Relaxed structures: RuPdNi2Ge4

Biaxial strain was applied to RuPdNi2Ge4 in the (001) plane. Positive strain is tensile. Indices refer to the conventional cell of the ordered crystal (Pm). The atoms and the rest of the lattice relaxed, so that the only stress is the imposed one.

RuPdNi2Ge4 (Pm), relaxed in PBEsol (VASP):
{"group": "Pm", "cell": {"a": 5.678, "b": 3.221, "c": 6.21, "beta": 90.2}, "sites": [["Ge", "1a", 0.1737, 0, 0.4335], ["Ge", "1a", 0.7003, 0, 0.0679], ["Ge", "1b", 0.315, 0.5, 0.9237], ["Ge", "1b", 0.8072, 0.5, 0.5708], ["Ni", "1a", 0.503, 0, 0.6908], ["Ni", "1b", 0.0018, 0.5, 0.1942], ["Pd", "1b", 0.4923, 0.5, 0.3078], ["Ru", "1a", 0.0067, 0, 0.8111]]}

RuPdNi2Ge4 (Pm), relaxed in PBE (SIESTA):
{"group": "Pm", "cell": {"a": 5.798, "b": 3.274, "c": 6.332, "beta": 90.27}, "sites": [["Ge", "1a", 0.1743, 0, 0.4344], ["Ge", "1a", 0.7, 0, 0.0662], ["Ge", "1b", 0.3132, 0.5, 0.9242], ["Ge", "1b", 0.8083, 0.5, 0.5703], ["Ni", "1a", 0.5024, 0, 0.6912], ["Ni", "1b", 0.0024, 0.5, 0.1948], ["Pd", "1b", 0.4939, 0.5, 0.3075], ["Ru", "1a", 0.0055, 0, 0.8114]]}

RuPdNi2Ge4 (Pm), -0.75% biaxial strain in the (001) plane, relaxed in PBEsol (VASP):
{"group": "Pm", "cell": {"a": 5.635, "b": 3.197, "c": 6.261, "beta": 90.23}, "sites": [["Ge", "1a", 0.1737, 0, 0.4348], ["Ge", "1a", 0.7007, 0, 0.0669], ["Ge", "1b", 0.3156, 0.5, 0.9253], ["Ge", "1b", 0.8064, 0.5, 0.5703], ["Ni", "1a", 0.5025, 0, 0.6911], ["Ni", "1b", 0.0022, 0.5, 0.1943], ["Pd", "1b", 0.4927, 0.5, 0.3071], ["Ru", "1a", 0.0063, 0, 0.8101]]}

RuPdNi2Ge4 (Pm), -0.75% biaxial strain in the (001) plane, relaxed in r2SCAN (VASP):
{"group": "Pm", "cell": {"a": 5.611, "b": 3.241, "c": 6.306, "beta": 90.21}, "sites": [["Ge", "1a", 0.1741, 0, 0.434], ["Ge", "1a", 0.7012, 0, 0.067], ["Ge", "1b", 0.3141, 0.5, 0.9243], ["Ge", "1b", 0.806, 0.5, 0.5715], ["Ni", "1a", 0.501, 0, 0.6938], ["Ni", "1b", 0.0035, 0.5, 0.1964], ["Pd", "1b", 0.4953, 0.5, 0.3047], ["Ru", "1a", 0.0048, 0, 0.8083]]}

RuPdNi2Ge4 (Pm), -0.75% biaxial strain in the (001) plane, relaxed in PBE (SIESTA):
{"group": "Pm", "cell": {"a": 5.755, "b": 3.249, "c": 6.383, "beta": 90.31}, "sites": [["Ge", "1a", 0.1737, 0, 0.4357], ["Ge", "1a", 0.7006, 0, 0.0654], ["Ge", "1b", 0.3147, 0.5, 0.9255], ["Ge", "1b", 0.8064, 0.5, 0.5711], ["Ni", "1a", 0.5016, 0, 0.6905], ["Ni", "1b", 0.0033, 0.5, 0.1944], ["Pd", "1b", 0.4942, 0.5, 0.3069], ["Ru", "1a", 0.0055, 0, 0.8106]]}

RuPdNi2Ge4 (Pm), -1.5% biaxial strain in the (001) plane, relaxed in PBEsol (VASP):
{"group": "Pm", "cell": {"a": 5.593, "b": 3.173, "c": 6.314, "beta": 90.25}, "sites": [["Ge", "1a", 0.1737, 0, 0.4361], ["Ge", "1a", 0.7011, 0, 0.0657], ["Ge", "1b", 0.3161, 0.5, 0.9269], ["Ge", "1b", 0.8054, 0.5, 0.5699], ["Ni", "1a", 0.5018, 0, 0.6916], ["Ni", "1b", 0.0026, 0.5, 0.1945], ["Pd", "1b", 0.4932, 0.5, 0.3062], ["Ru", "1a", 0.006, 0, 0.809]]}

RuPdNi2Ge4 (Pm), -1.5% biaxial strain in the (001) plane, relaxed in r2SCAN (VASP):
{"group": "Pm", "cell": {"a": 5.568, "b": 3.216, "c": 6.358, "beta": 90.23}, "sites": [["Ge", "1a", 0.1742, 0, 0.4352], ["Ge", "1a", 0.7018, 0, 0.066], ["Ge", "1b", 0.3147, 0.5, 0.9258], ["Ge", "1b", 0.8049, 0.5, 0.5711], ["Ni", "1a", 0.5006, 0, 0.6942], ["Ni", "1b", 0.0037, 0.5, 0.1965], ["Pd", "1b", 0.4957, 0.5, 0.304], ["Ru", "1a", 0.0046, 0, 0.8072]]}

RuPdNi2Ge4 (Pm), -1.5% biaxial strain in the (001) plane, relaxed in PBE (SIESTA):
{"group": "Pm", "cell": {"a": 5.711, "b": 3.224, "c": 6.43, "beta": 90.33}, "sites": [["Ge", "1a", 0.1736, 0, 0.4366], ["Ge", "1a", 0.702, 0, 0.065], ["Ge", "1b", 0.3151, 0.5, 0.927], ["Ge", "1b", 0.8051, 0.5, 0.5707], ["Ni", "1a", 0.5016, 0, 0.6907], ["Ni", "1b", 0.0032, 0.5, 0.1946], ["Pd", "1b", 0.4941, 0.5, 0.3061], ["Ru", "1a", 0.0054, 0, 0.8094]]}

RuPdNi2Ge4 (Pm), -2.25% biaxial strain in the (001) plane, relaxed in PBEsol (VASP):
{"group": "Pm", "cell": {"a": 5.55, "b": 3.149, "c": 6.37, "beta": 90.28}, "sites": [["Ge", "1a", 0.1738, 0, 0.4374], ["Ge", "1a", 0.7017, 0, 0.0645], ["Ge", "1b", 0.3165, 0.5, 0.9285], ["Ge", "1b", 0.8043, 0.5, 0.5695], ["Ni", "1a", 0.5011, 0, 0.6923], ["Ni", "1b", 0.0031, 0.5, 0.1947], ["Pd", "1b", 0.4939, 0.5, 0.3053], ["Ru", "1a", 0.0056, 0, 0.8079]]}

RuPdNi2Ge4 (Pm), -2.25% biaxial strain in the (001) plane, relaxed in r2SCAN (VASP):
{"group": "Pm", "cell": {"a": 5.526, "b": 3.192, "c": 6.41, "beta": 90.24}, "sites": [["Ge", "1a", 0.1742, 0, 0.4364], ["Ge", "1a", 0.7024, 0, 0.0648], ["Ge", "1b", 0.3151, 0.5, 0.9274], ["Ge", "1b", 0.8037, 0.5, 0.5706], ["Ni", "1a", 0.5001, 0, 0.6948], ["Ni", "1b", 0.0039, 0.5, 0.1967], ["Pd", "1b", 0.496, 0.5, 0.3032], ["Ru", "1a", 0.0045, 0, 0.8061]]}

RuPdNi2Ge4 (Pm), -2.25% biaxial strain in the (001) plane, relaxed in PBE (SIESTA):
{"group": "Pm", "cell": {"a": 5.668, "b": 3.2, "c": 6.482, "beta": 90.33}, "sites": [["Ge", "1a", 0.1736, 0, 0.4375], ["Ge", "1a", 0.702, 0, 0.0637], ["Ge", "1b", 0.3157, 0.5, 0.9289], ["Ge", "1b", 0.8048, 0.5, 0.5697], ["Ni", "1a", 0.501, 0, 0.6915], ["Ni", "1b", 0.0033, 0.5, 0.1947], ["Pd", "1b", 0.4946, 0.5, 0.3057], ["Ru", "1a", 0.0051, 0, 0.8083]]}

RuPdNi2Ge4 (Pm), -2.25% biaxial strain in the (001) plane, other dimensions held, relaxed in PBEsol (VASP):
{"group": "Pm", "cell": {"a": 5.55, "b": 3.149, "c": 6.21, "beta": 90.2}, "sites": [["Ge", "1a", 0.1723, 0, 0.4354], ["Ge", "1a", 0.6987, 0, 0.0659], ["Ge", "1b", 0.3184, 0.5, 0.9266], ["Ge", "1b", 0.8075, 0.5, 0.569], ["Ni", "1a", 0.5036, 0, 0.6904], ["Ni", "1b", 0.0008, 0.5, 0.1938], ["Pd", "1b", 0.4913, 0.5, 0.3083], ["Ru", "1a", 0.0074, 0, 0.8106]]}

RuPdNi2Ge4 (Pm), -2.25% biaxial strain in the (001) plane, other dimensions held, relaxed in r2SCAN (VASP):
{"group": "Pm", "cell": {"a": 5.526, "b": 3.192, "c": 6.256, "beta": 90.18}, "sites": [["Ge", "1a", 0.1727, 0, 0.4345], ["Ge", "1a", 0.6995, 0, 0.0663], ["Ge", "1b", 0.3171, 0.5, 0.9256], ["Ge", "1b", 0.8069, 0.5, 0.5702], ["Ni", "1a", 0.5024, 0, 0.6929], ["Ni", "1b", 0.0018, 0.5, 0.1955], ["Pd", "1b", 0.4934, 0.5, 0.3062], ["Ru", "1a", 0.0061, 0, 0.8088]]}

RuPdNi2Ge4 (Pm), -2.25% biaxial strain in the (001) plane, other dimensions held, relaxed in PBE (SIESTA):
{"group": "Pm", "cell": {"a": 5.668, "b": 3.2, "c": 6.331, "beta": 90.26}, "sites": [["Ge", "1a", 0.1724, 0, 0.4359], ["Ge", "1a", 0.6989, 0, 0.0649], ["Ge", "1b", 0.3177, 0.5, 0.9266], ["Ge", "1b", 0.8078, 0.5, 0.5687], ["Ni", "1a", 0.5032, 0, 0.6907], ["Ni", "1b", 0.0013, 0.5, 0.1939], ["Pd", "1b", 0.4921, 0.5, 0.3085], ["Ru", "1a", 0.0067, 0, 0.8107]]}
